Relaxed structures: ScTe

Films of ScTe with (11-20) faces were cut to different thicknesses. Each has the bulk's composition, and bare surfaces. The in-plane lattice was held at the bulk's, and all atoms relaxed.

The (11-20) surface of ScTe (P63/mmc), 4.1 Å film, relaxed in r2SCAN:
16
Lattice="13.7489 0 0 0 7.1554 0 0 0 15.0303" pbc="T T F"
Te 3.437 0 6.095
Te 10.312 0 6.095
Te 0 3.578 6.095
Te 6.874 3.578 6.095
Sc 1.719 1.789 7.515
Sc 5.156 1.789 7.515
Sc 8.593 1.789 7.515
Sc 12.03 1.789 7.515
Sc 1.719 5.367 7.515
Sc 5.156 5.367 7.515
Sc 8.593 5.367 7.515
Sc 12.03 5.367 7.515
Te 0 0 8.935
Te 6.874 0 8.935
Te 3.437 3.578 8.935
Te 10.312 3.578 8.935

The (11-20) surface of ScTe (P63/mmc), 4.1 Å film, relaxed in PBEsol:
16
Lattice="13.642 0 0 0 7.0326 0 0 0 15.0303" pbc="T T F"
Te 3.411 0 6.094
Te 10.232 0 6.094
Te 0 3.516 6.094
Te 6.821 3.516 6.094
Sc 1.705 1.758 7.515
Sc 5.116 1.758 7.515
Sc 8.526 1.758 7.515
Sc 11.937 1.758 7.515
Sc 1.705 5.274 7.515
Sc 5.116 5.274 7.515
Sc 8.526 5.275 7.515
Sc 11.937 5.275 7.515
Te 0 0 8.937
Te 6.821 0 8.937
Te 3.411 3.516 8.937
Te 10.232 3.516 8.937

The (11-20) surface of ScTe (P63/mmc), 6.1 Å film, relaxed in r2SCAN:
24
Lattice="13.7489 0 0 0 7.1554 0 0 0 17.0606" pbc="T T F"
Te 10.312 0.902 6.336
Te 0 3.578 6.33
Te 6.874 3.578 6.33
Te 3.437 6.254 6.336
Sc 1.675 1.338 6.821
Sc 5.2 1.338 6.821
Sc 8.549 5.817 6.821
Sc 12.074 5.817 6.821
Te 0 0 8.53
Te 6.874 0 8.53
Sc 8.555 2.21 8.53
Sc 12.069 2.21 8.53
Te 3.437 2.675 8.53
Te 10.312 4.481 8.53
Sc 1.68 4.946 8.53
Sc 5.194 4.946 8.53
Sc 1.675 1.338 10.239
Sc 5.2 1.338 10.239
Sc 8.549 5.817 10.239
Sc 12.074 5.817 10.239
Te 10.312 0.902 10.725
Te 0 3.578 10.73
Te 6.874 3.578 10.73
Te 3.437 6.254 10.725

The (11-20) surface of ScTe (P63/mmc), 6.1 Å film, relaxed in PBEsol:
24
Lattice="13.642 0 0 0 7.0326 0 0 0 17.0606" pbc="T T F"
Te 0 3.516 6.343
Te 6.821 3.516 6.343
Te 10.232 0.938 6.394
Te 3.411 6.094 6.394
Sc 1.657 1.293 6.816
Sc 5.164 1.293 6.816
Sc 8.478 5.74 6.816
Sc 11.985 5.74 6.816
Te 0 0 8.53
Te 6.821 0 8.53
Sc 8.461 2.204 8.53
Sc 12.002 2.204 8.53
Te 3.411 2.593 8.53
Te 10.232 4.44 8.53
Sc 1.64 4.828 8.53
Sc 5.181 4.828 8.53
Sc 1.657 1.293 10.244
Sc 5.164 1.293 10.244
Sc 8.478 5.74 10.244
Sc 11.985 5.74 10.244
Te 10.232 0.938 10.667
Te 0 3.516 10.717
Te 6.821 3.516 10.717
Te 3.411 6.094 10.667

The (11-20) surface of ScTe (P63/mmc), 8.1 Å film, relaxed in r2SCAN:
32
Lattice="13.7489 0 0 0 7.1554 0 0 0 19.0909" pbc="T T F"
Te 0 3.578 6.148
Te 6.874 3.578 6.148
Te 10.312 0.774 6.236
Te 3.437 6.381 6.236
Sc 1.586 1.334 6.96
Sc 5.288 1.334 6.96
Sc 8.461 5.821 6.96
Sc 12.163 5.821 6.96
Sc 8.561 2.239 8.224
Sc 12.063 2.239 8.224
Sc 1.686 4.917 8.224
Sc 5.188 4.917 8.224
Te 3.437 2.583 8.678
Te 10.312 4.572 8.678
Te 0 0 8.82
Te 6.874 0 8.82
Te 0 3.578 10.271
Te 6.874 3.578 10.271
Te 10.312 0.995 10.413
Te 3.437 6.161 10.413
Sc 1.686 1.339 10.867
Sc 5.188 1.339 10.867
Sc 8.561 5.817 10.867
Sc 12.063 5.817 10.867
Sc 8.461 2.244 12.131
Sc 12.163 2.244 12.131
Sc 1.586 4.912 12.131
Sc 5.288 4.912 12.131
Te 0 0 12.943
Te 6.874 0 12.943
Te 3.437 2.804 12.855
Te 10.312 4.352 12.855

The (11-20) surface of ScTe (P63/mmc), 8.1 Å film, relaxed in PBEsol:
32
Lattice="13.642 0 0 0 7.0326 0 0 0 19.0909" pbc="T T F"
Te 0 3.516 6.173
Te 6.821 3.516 6.173
Te 10.232 0.792 6.293
Te 3.411 6.24 6.293
Sc 1.567 1.293 6.995
Sc 5.254 1.293 6.995
Sc 8.388 5.74 6.995
Sc 12.075 5.74 6.995
Sc 8.487 2.22 8.242
Sc 11.976 2.22 8.242
Sc 1.666 4.812 8.242
Sc 5.155 4.812 8.242
Te 3.411 2.515 8.711
Te 10.232 4.517 8.711
Te 0 0 8.855
Te 6.821 0 8.855
Te 0 3.516 10.236
Te 6.821 3.516 10.236
Te 10.232 1.001 10.379
Te 3.411 6.032 10.379
Sc 1.666 1.296 10.849
Sc 5.155 1.296 10.849
Sc 8.487 5.737 10.849
Sc 11.976 5.737 10.849
Sc 8.388 2.223 12.096
Sc 12.075 2.223 12.096
Sc 1.567 4.809 12.096
Sc 5.254 4.809 12.096
Te 3.411 2.724 12.798
Te 10.232 4.308 12.798
Te 0 0 12.918
Te 6.821 0 12.918

The (11-20) surface of ScTe (P63/mmc), 10.2 Å film, relaxed in r2SCAN:
40
Lattice="13.7489 0 0 0 7.1554 0 0 0 21.1211" pbc="T T F"
Te 0 3.578 6.224
Te 6.874 3.578 6.224
Te 10.312 0.896 6.271
Te 3.437 6.26 6.271
Sc 1.693 1.344 6.832
Sc 5.181 1.344 6.832
Sc 8.567 5.812 6.832
Sc 12.056 5.812 6.832
Sc 8.576 2.259 8.308
Sc 12.048 2.259 8.308
Sc 1.701 4.896 8.308
Sc 5.173 4.896 8.308
Te 0 0 8.567
Te 6.874 0 8.567
Te 3.437 2.57 8.626
Te 10.312 4.586 8.626
Te 10.312 1.147 10.561
Sc 1.669 1.206 10.561
Sc 5.205 1.206 10.561
Te 0 3.578 10.561
Te 6.874 3.578 10.561
Sc 8.544 5.95 10.561
Sc 12.08 5.95 10.561
Te 3.437 6.008 10.561
Te 3.437 2.57 12.495
Te 10.312 4.586 12.495
Te 0 0 12.554
Te 6.874 0 12.554
Sc 8.576 2.259 12.813
Sc 12.048 2.259 12.813
Sc 1.701 4.896 12.813
Sc 5.173 4.896 12.813
Sc 1.693 1.344 14.289
Sc 5.181 1.344 14.289
Sc 8.567 5.812 14.289
Sc 12.056 5.812 14.289
Te 10.312 0.896 14.85
Te 0 3.578 14.897
Te 6.874 3.578 14.897
Te 3.437 6.26 14.85

The (11-20) surface of ScTe (P63/mmc), 10.2 Å film, relaxed in PBEsol:
40
Lattice="13.642 0 0 0 7.0326 0 0 0 21.1211" pbc="T T F"
Te 0 3.516 6.278
Te 6.821 3.516 6.278
Te 10.232 0.925 6.374
Te 3.411 6.107 6.374
Sc 1.676 1.306 6.873
Sc 5.145 1.306 6.873
Sc 8.497 5.726 6.873
Sc 11.966 5.726 6.873
Sc 8.477 2.248 8.379
Sc 11.986 2.248 8.379
Sc 1.656 4.785 8.379
Sc 5.165 4.785 8.379
Te 0 0 8.597
Te 6.821 0 8.597
Te 3.411 2.507 8.665
Te 10.232 4.525 8.665
Sc 1.647 1.175 10.561
Sc 5.174 1.175 10.561
Te 10.232 1.152 10.561
Te 0 3.516 10.561
Te 6.821 3.516 10.561
Te 3.411 5.881 10.561
Sc 8.468 5.858 10.561
Sc 11.995 5.858 10.561
Te 0 0 12.524
Te 6.821 0 12.524
Te 3.411 2.507 12.456
Te 10.232 4.525 12.456
Sc 8.477 2.248 12.742
Sc 11.986 2.248 12.742
Sc 1.656 4.785 12.742
Sc 5.165 4.785 12.742
Sc 1.676 1.306 14.248
Sc 5.145 1.306 14.248
Sc 8.497 5.726 14.248
Sc 11.966 5.726 14.248
Te 10.232 0.925 14.747
Te 3.411 6.107 14.747
Te 0 3.516 14.843
Te 6.821 3.516 14.843
